Trigonal Pb4GeSe2Te3 from first principles

Pb4GeSe2Te3 was built from Pb4SnSe2Te3 (R3m; itself made from Pb4SnTe5 by substitution) by replacing Sn by Ge.

Method
PBEsol: plane-wave DFT (our DFT code), gave the structure
HSE06: hybrid DFT (our DFT code), at the PBEsol geometry

Computing times, on virtual CPUs of a shared AMD EPYC server
Method | k-points | One run
PBEsol (our DFT code) | 6×6×6 | 67 s on 1 CPU
r2SCAN (our DFT code) | 6×6×6 | 2.2 min on 1 CPU
TASK (VASP) | 6×6×6 | not given
HSE06 (our DFT code) | 4×4×4 | 1.8 min on 4 CPUs
r2SCAN0 (our DFT code) | 4×4×4 | 2.7 min on 4 CPUs
One run is the wall time to compute the 10-atom cell from scratch, at fixed geometry with those k-points, plus any analysis of its bands, orbitals and charges, which differs between methods.

Spin-orbit coupling is left out of the properties listed below, though the crystal holds Pb and Te. For the thermal conductivity, force constants were fitted to randomly displaced supercells, with k-meshes of their own, for the phonons' Boltzmann equation with three-phonon, four-phonon and isotope scattering. The crystal is perfect, ordered and at its 0 K volume, and conduction and scattering by electrons are left out. With PBEsol, half of about 90 measured crystals came within a fifth and nine in ten within a factor of 1.7, not counting the softest and most anharmonic, for which no value is given. Heat that tunnels between modes is added, by Wigner's formula. Where vibrations are sensitive to thermal motion, as here, PBEsol has typically come out a sixth too low. A random alloy can conduct several times less than an ordered one, and tens of times less if its masses differ widely.

Structure
The crystal is trigonal (R3m). Its primitive cell in extended XYZ format, in Å:
10
Lattice="-4.3728 0 0 2.1864 -3.7869 0 2.1864 1.2623 17.9747" pbc="T T T"
Se 2.186 -1.262 9.119
Se 0 -2.525 12.584
Ge 0 -2.525 17.883
Te 0 -2.525 1.513
Te 0 0 5.439
Te 0 0 16.295
Pb 2.186 -1.262 14.3
Pb 0 0 10.846
Pb 0 -2.525 7.398
Pb -2.186 -1.262 3.485

Properties
Band gap (eV): PBEsol gives 0.38, HSE06 gives 0.80
Formation energy (eV/atom): PBEsol gives −0.374
Volume per atom (Å³): PBEsol gives 29.76
Mean lattice thermal conductivity at 300 K (W/(m K)): PBEsol gives 1.01

In PBEsol the gap is nearly direct; the valence edge is mainly Te p, Se p and Pb s; the conduction edge is mainly Pb p. r2SCAN0 typically makes a semiconductor's gap 0.7 eV too wide. The hybrid r2SCAN0 in our DFT code disagrees on the band gap, giving 1.53 eV. TASK in the program VASP disagrees on the band gap, giving 1.24 eV.

Stability
The polar vibrations of monochalcogenides of Ge, Sn or Pb are sensitive to the pseudopotential, the basis and, with a narrow gap or none, the k-mesh. Under one functional, two programs can differ on them by tens of cm⁻¹, and even on whether the cell is stable, so a difference between methods needn't come from the functional. At 0 K, PBEsol finds no imaginary vibration at the zone centre, though r2SCAN in our DFT code finds it unstable, with imaginary vibration at the zone centre (down to 42i cm⁻¹).